Computed properties of Ni2PdSn (Cmcm)

This crystal was derived from Ni2AuSn (Cmcm) by replacing Au by Pd.

Structure relaxed by r2SCAN in our DFT code. Relaxed separately: PBEsol (our DFT code).

Computing times, on virtual CPUs of a shared AMD EPYC server
Method | k-points | One run
r2SCAN (our DFT code) | 8×8×9 | 97 s on 1 CPU
PBEsol (our DFT code) | 8×8×9 | 69 s on 1 CPU
rSCAN (VASP) | 8×8×9 | not given
HISS (our DFT code) | 7×7×7 | 54 s on 8 CPUs
HSE06 (our DFT code) | 7×7×7 | 48 s on 8 CPUs
One run is the wall time to compute the 8-atom cell from scratch, at fixed geometry with those k-points, plus any analysis of its bands, orbitals and charges, which differs between methods.

The properties listed below are for a state with no moment on Ni. The resistivity is only the part that phonons cause in a perfect, ordered crystal, by the Boltzmann equation with harmonic phonons and no thermal expansion. In tests, half of 74 compounds measured 1.1 to 2 times r2SCAN's value, or 1.2 to 2.1 times PBEsol's, in part from their defects. A quarter measured more, carbides often several times as much, and a few about a third less than was computed. The mean over directions is the inverse of the mean conductivity, and is near a polycrystal's value.

data_Ni2PdSn
_symmetry_space_group_name_H-M 'Cmcm'
_symmetry_Int_Tables_number 63
_cell_length_a 5.47
_cell_length_b 9.281
_cell_length_c 4.333
_cell_angle_alpha 90
_cell_angle_beta 90
_cell_angle_gamma 90
loop_
_atom_site_label
_atom_site_fract_x
_atom_site_fract_y
_atom_site_fract_z
Ni1 0.245 0.4198 0.25
Sn1 0 0.1592 0.25
Pd1 0 0.663 0.25

Property | r2SCAN | PBEsol
Formation energy (eV/atom) | −0.201 | −0.286
Volume per atom (Å³) | 13.75 | 13.57
Resistivity from phonons at 300 K (mean over directions), in μΩ cm | 12.2 | 11.5
Bulk modulus (GPa) | n/a | 185

It has no band gap in r2SCAN, and the states at the Fermi level are mainly Ni d. It has none in HISS or HSE06 either.

At 0 K, r2SCAN finds no imaginary vibration in a supercell of 96 atoms.